Relaxed structures: La2O3

One point defect at a time was put into La2O3: O vacancy (4-fold site); O vacancy (6-fold site); La interstitial. The perfect cell has 30 atoms. Its lattice was held, and the atoms relaxed.

A neutral O vacancy (4-fold site) in La2O3 (P-3m1), 30-atom cell, relaxed in PBE:
{"group": "P31m", "cell": {"a": 6.825, "c": 12.376}, "sites": [["La", "1a", 0, 0, 0.3858], ["La", "1a", 0, 0, 0.881], ["La", "2b", "1/3", "2/3", 0.3761], ["La", "2b", "1/3", "2/3", 0.8772], ["La", "3c", 0, 0.6569, 0.124], ["La", "3c", 0, 0.666, 0.6257], ["O", "1a", 0, 0, 0.6744], ["O", "2b", "1/3", "2/3", 0.18], ["O", "2b", "1/3", "2/3", 0.6778], ["O", "3c", 0, 0.3416, 0.497], ["O", "3c", 0, 0.3496, 0.9994], ["O", "3c", 0, 0.6711, 0.8222], ["O", "3c", 0, 0.6762, 0.3182]]}

A neutral O vacancy (6-fold site) in La2O3 (P-3m1), 30-atom cell, relaxed in PBE:
{"group": "P-31m", "cell": {"a": 6.825, "c": 12.376}, "sites": [["La", "6k", 0, 0.3319, 0.6221], ["La", "6k", 0, 0.3416, 0.1269], ["O", "1b", 0, 0, 0.5], ["O", "2c", "1/3", "2/3", 0], ["O", "2d", "1/3", "2/3", 0.5], ["O", "6k", 0, 0.3265, 0.8211], ["O", "6k", 0, 0.337, 0.325]]}

A neutral La interstitial in La2O3 (P-3m1), 30-atom cell, spin-polarized, relaxed in PBE:
{"group": "P-31m", "cell": {"a": 6.825, "c": 12.376}, "sites": [["La", "1a", 0, 0, 0], ["La", "6k", 0, 0.3272, 0.3759], ["La", "6k", 0, 0.369, 0.858], ["O", "2e", 0, 0, 0.2612], ["O", "4h", "1/3", "2/3", 0.2533], ["O", "6k", 0, 0.3234, 0.0768], ["O", "6k", 0, 0.335, 0.5721]]}
